Tetragonal ScPd5In2 from first principles

The starting structure is a calculated one from the Alexandria database (agm005964468).

How was it computed?
The geometry is from r2SCAN (VASP, 450 eV cutoff) under symmetry constraints. Values from PBEsol (GPAW) and the machine-learned potential PET-OMat-S follow a separate relaxation.

Computing times, on virtual CPUs of a shared Intel Xeon server
Method | k-points | One run
r2SCAN (VASP) | 9×9×9 | not given
r2SCAN (GPAW) | 9×9×9 | 29 min on 8 CPUs
PBEsol (GPAW) | 9×9×9 | 7.5 min on 8 CPUs
TM (VASP) | 9×9×9 | not given
PET-OMat-S | n/a | under 1 s on 1 CPU
One run is the wall time to compute the 8-atom cell from scratch, at fixed geometry with those k-points, plus any analysis of its bands, orbitals and charges, which differs between methods.

The density of states is a broadened average over interpolated bands, and can be 20% or more from the value at the Fermi level itself.

What does the calculation predict?
Property | Method and value
Formation energy (eV/atom) | r2SCAN gives −0.694, PBEsol gives −0.679, PET-OMat-S gives −0.646
Volume per atom (Å³) | r2SCAN gives 16.65, PBEsol gives 16.23, PET-OMat-S gives 17.07
Bulk modulus (GPa) | PET-OMat-S gives 127
Density of states at E_F (states/eV per atom) | r2SCAN gives 0.31, PBEsol gives 0.31

It has no band gap in r2SCAN.

What is known of its stability?
At 0 K, PET-OMat-S finds no imaginary vibration in a supercell of 32 atoms.

Where are the atoms?
data_ScPd5In2
_symmetry_space_group_name_H-M 'I4/mmm'
_symmetry_Int_Tables_number 139
_cell_length_a 4.19
_cell_length_b 4.19
_cell_length_c 15.178
_cell_angle_alpha 90
_cell_angle_beta 90
_cell_angle_gamma 90
loop_
_atom_site_label
_atom_site_fract_x
_atom_site_fract_y
_atom_site_fract_z
Sc1 0 0 0
Pd1 0 0 0.5
Pd2 0 0.5 0.1256
In1 0 0 0.2549